Relaxed structures: TaNb3O8

In TaNb3O8 at 5 GPa, every O atom was replaced by S or Se. Each began in the structure of TaNb3O8, and the atoms and the lattice relaxed at 5 GPa within its symmetry.

TaNb3S8 (C2/m), at 5 GPa, relaxed in PBEsol (VASP):
{"group": "C2/m", "cell": {"a": 12.304, "b": 6.465, "c": 5.353, "beta": 90.01}, "sites": [["Nb", "2b", 0, 0.5, 0], ["Nb", "4f", 0.25, 0.25, 0.5], ["S", "4i", 0.1735, 0, 0.7843], ["S", "4i", 0.1735, 0.5, 0.7828], ["S", "8j", 0.076, 0.2494, 0.2829], ["Ta", "2a", 0, 0, 0]]}

TaNb3Se8 (C2/m), at 5 GPa, relaxed in PBEsol (VASP):
{"group": "C2/m", "cell": {"a": 12.913, "b": 6.662, "c": 5.599, "beta": 90.01}, "sites": [["Nb", "2b", 0, 0.5, 0], ["Nb", "4f", 0.25, 0.25, 0.5], ["Se", "4i", 0.1752, 0.5, 0.7929], ["Se", "4i", 0.1752, 0, 0.7943], ["Se", "8j", 0.0745, 0.2496, 0.2928], ["Ta", "2a", 0, 0, 0]]}
